Relaxed structures: In3TeSeS

Films of In3TeSeS with (11-20) faces were cut to different thicknesses. Each has the bulk's composition, and bare surfaces. The in-plane lattice was held at the bulk's, and all atoms relaxed.

The (11-20) surface of In3TeSeS (P3m1), 4.1 Å film, relaxed in PBEsol (VASP):
12
Lattice="10.1479 0 0 0 7.1867 0 0 0 15.0746" pbc="T T F"
Te 5.008 3.633 6.057
Se 8.438 6.588 6.401
S 1.84 0.359 6.495
In 10.121 3.888 6.477
In 6.867 1.459 7.163
In 3.243 5.632 7.355
In 3.243 2.039 7.72
In 6.867 5.052 7.911
In 10.121 0.295 8.598
S 1.84 3.953 8.58
Se 8.438 2.995 8.674
Te 5.008 0.04 9.018

The (11-20) surface of In3TeSeS (P3m1), 6.2 Å film, relaxed in PBEsol (VASP):
18
Lattice="10.1479 0 0 0 7.1867 0 0 0 17.1492" pbc="T T F"
In 0.319 3.654 6.339
In 2.834 5.911 6.269
Te 5.183 3.34 6.417
Se 8.462 6.322 6.635
S 1.649 1.217 6.803
In 6.875 1.182 6.955
In 0.133 0.033 8.575
In 3.3 2.221 8.575
Se 8.649 2.583 8.575
In 6.944 4.781 8.575
S 1.552 4.919 8.575
Te 4.886 6.893 8.575
In 6.875 1.182 10.194
S 1.649 1.217 10.346
Se 8.462 6.322 10.514
Te 5.183 3.34 10.732
In 0.319 3.654 10.81
In 2.834 5.911 10.88

The (11-20) surface of In3TeSeS (P3m1), 8.3 Å film, relaxed in PBEsol (VASP):
24
Lattice="10.1479 0 0 0 7.1867 0 0 0 19.2237" pbc="T T F"
Te 5.174 3.349 6.209
In 2.895 5.825 6.424
In 0.283 3.759 6.517
Se 8.512 6.279 6.621
S 1.597 1.185 6.722
In 6.881 1.187 7.066
In 3.303 2.223 8.31
In 6.861 4.725 8.267
In 0.121 0.081 8.508
Se 8.653 2.557 8.639
Te 4.903 6.968 8.621
S 1.556 4.982 8.809
S 1.556 1.388 10.415
Te 4.903 3.375 10.603
Se 8.653 6.15 10.585
In 0.121 3.674 10.715
In 3.303 5.817 10.914
In 6.861 1.132 10.956
In 6.881 4.781 12.158
S 1.597 4.778 12.502
Se 8.512 2.686 12.603
In 0.283 0.166 12.707
In 2.895 2.231 12.8
Te 5.174 6.943 13.014
